Crystal record: TaTiAl6 (P-6m2)

This crystal was built from TaMoCu6 (P-6m2; itself made from TaMoCo6 by substitution) by replacing Mo by W, then replacing Cu by Al, then replacing W by Ti.

The geometry is from PBEsol (GPAW, 550 eV cutoff) under symmetry constraints. Values from the machine-learned potential PET-MAD-S 1.6 follow a separate relaxation.

Computing times, on virtual CPUs of a shared server
Method | k-points | One run
PBEsol (GPAW) | 8×8×8 | 2.7 min on 2 CPUs
PET-MAD-S 1.6 | n/a | under 1 s on 1 CPU
One run is the wall time to compute the 8-atom cell from scratch, at fixed geometry with those k-points, plus any analysis of its bands, orbitals and charges, which differs between methods.

The density of states is a broadened average over interpolated bands, and can be 20% or more from the value at the Fermi level itself.

The crystal is hexagonal (P-6m2). Its primitive cell in extended XYZ format, in Å:
8
Lattice="5.5668 0 0 -2.7834 4.821 0 0 0 4.6745" pbc="T T T"
Al 1.404 2.404 0
Al 2.783 0.014 0
Al 4.163 2.404 0
Al 4.172 0.805 2.337
Al 2.783 3.211 2.337
Al 1.394 0.805 2.337
Ti 0 0 0
Ta 0 3.214 2.337

Property | Method and value
Formation energy (eV/atom) | PBEsol gives −0.234, PET-MAD-S 1.6 gives −0.253
Volume per atom (Å³) | PBEsol gives 15.68, PET-MAD-S 1.6 gives 15.60
Bulk modulus (GPa) | PET-MAD-S 1.6 gives 107
Density of states at E_F (states/eV per atom) | PBEsol gives 0.60

It has no band gap in PBEsol, and the states at the Fermi level are mainly Ti d and Ta d. The force field EAM disagrees on the volume per atom, giving 16.92 Å³.

At 0 K, PET-MAD-S 1.6 finds no imaginary vibration in a supercell of 64 atoms.